Relaxed structures: CaSnO3

In CaSnO3, every Ca atom was replaced by Sr or Ba. Each began in the structure of CaSnO3, and the atoms and the lattice relaxed within its symmetry.

SrSnO3 (Cmcm), relaxed in LDA (GPAW):
{"group": "Cmcm", "cell": {"a": 3.153, "b": 10.609, "c": 7.611}, "sites": [["O", "4c", 0, 0.0674, 0.25], ["O", "8f", 0, 0.3736, 0.0492], ["Sn", "4a", 0, 0, 0], ["Sr", "4c", 0, 0.2552, 0.75]]}

BaSnO3 (Cmcm), relaxed in r2SCAN (VASP):
{"group": "Cmcm", "cell": {"a": 3.255, "b": 11.326, "c": 7.913}, "sites": [["Ba", "4c", 0, 0.2554, 0.75], ["O", "4c", 0, 0.0548, 0.25], ["O", "8f", 0, 0.3808, 0.042], ["Sn", "4a", 0, 0, 0]]}

BaSnO3 (Cmcm), relaxed in PBEsol (VASP):
{"group": "Cmcm", "cell": {"a": 3.25, "b": 11.235, "c": 7.893}, "sites": [["Ba", "4c", 0, 0.2549, 0.75], ["O", "4c", 0, 0.0573, 0.25], ["O", "8f", 0, 0.3793, 0.043], ["Sn", "4a", 0, 0, 0]]}

BaSnO3 (Cmcm), relaxed in LDA (GPAW):
{"group": "Cmcm", "cell": {"a": 3.219, "b": 11.141, "c": 7.818}, "sites": [["Ba", "4c", 0, 0.2541, 0.75], ["O", "4c", 0, 0.0551, 0.25], ["O", "8f", 0, 0.3801, 0.0421], ["Sn", "4a", 0, 0, 0]]}

SrSnO3 (Cmcm), held on the lattice of CaSnO3, relaxed in r2SCAN (VASP):
{"group": "Cmcm", "cell": {"a": 3.131, "b": 10.377, "c": 7.547}, "sites": [["O", "4c", 0, 0.0657, 0.25], ["O", "8f", 0, 0.3712, 0.0495], ["Sn", "4a", 0, 0, 0], ["Sr", "4c", 0, 0.2536, 0.75]]}

SrSnO3 (Cmcm), held on the lattice of CaSnO3, relaxed in PBEsol (VASP):
{"group": "Cmcm", "cell": {"a": 3.128, "b": 10.342, "c": 7.535}, "sites": [["O", "4c", 0, 0.0676, 0.25], ["O", "8f", 0, 0.3701, 0.05], ["Sn", "4a", 0, 0, 0], ["Sr", "4c", 0, 0.2533, 0.75]]}

SrSnO3 (Cmcm), held on the lattice of CaSnO3, relaxed in LDA (GPAW):
{"group": "Cmcm", "cell": {"a": 3.09, "b": 10.195, "c": 7.437}, "sites": [["O", "4c", 0, 0.0666, 0.25], ["O", "8f", 0, 0.3701, 0.0497], ["Sn", "4a", 0, 0, 0], ["Sr", "4c", 0, 0.2529, 0.75]]}
